Na2CaSnBr6 (R3)

The starting structure is a calculated one from the Alexandria database (agm004954851).

How was it computed?
Structure relaxed by r2SCAN in our DFT code. Also run on that structure: the hybrid HSE06 (our DFT code). Relaxed separately: PBEsol (our DFT code) and the machine-learned potential MACE-MPA-0.

Computing times, on virtual CPUs of a shared AMD EPYC server
Method | k-points | One run
r2SCAN (our DFT code) | 5×5×5 | 97 s on 1 CPU
PBEsol (our DFT code) | 5×5×5 | 54 s on 1 CPU
HLE17 (VASP) | 5×5×5 | not given
r2SCAN+SOC (our DFT code) | 5×5×5 | 1.9 min on 2 CPUs
revM11 (VASP) | 3×3×3 | not given
HSE06 (our DFT code) | 3×3×3 | 73 s on 1 CPU
MACE-MPA-0 | n/a | under 1 s on 1 CPU
One run is the wall time to compute the 10-atom cell from scratch, at fixed geometry with those k-points, plus any analysis of its bands, orbitals and charges, which differs between methods.

The formation energy's elemental references include the Br2 molecule.

Where are the atoms?
Trigonal, R3 (No. 146, hexagonal axes), with a = 7.417 Å, c = 20.062 Å
Na 3a (0, 0, 0.0012), 3a (0, 0, 0.4991)
Ca 3a (0, 0, 0.6942)
Br 9b (0.3158, 0.3073, 0.0990), 9b (0.0290, 0.3644, 0.2671)
Sn 3a (0, 0, 0.1954)

Na has 6 Br at 2.91 to 3.03 Å; Ca has 6 Br at 2.89 to 2.93 Å; Sn has 6 Br at 2.97 to 3.01 Å.

What does the calculation predict?
Property | Method and value
Band gap (eV) | r2SCAN gives 3.77, HSE06 gives 4.23, PBEsol gives 3.33
Formation energy (eV/atom) | r2SCAN gives −1.755, PBEsol gives −1.587, MACE-MPA-0 gives −1.627
Volume per atom (Å³) | r2SCAN gives 31.86, PBEsol gives 31.23, MACE-MPA-0 gives 33.05
Mean static permittivity | r2SCAN gives 11.0, PBEsol gives 10.4
Bulk modulus (GPa) | PBEsol gives 22, MACE-MPA-0 gives 19
Harmonic-mean electron mass (m_e) | r2SCAN gives 1.290
Harmonic-mean hole mass (m_e) | r2SCAN gives 4.08, PBEsol gives 3.91

In r2SCAN the gap is direct; the valence edge is mainly Br p and Sn s. revM11 typically makes a semiconductor's gap 4.3 eV too wide. The hybrid revM11 in the program VASP disagrees on the band gap, giving 8.72 eV.

What is known of its stability?
At 0 K, r2SCAN finds no imaginary vibration at the zone centre.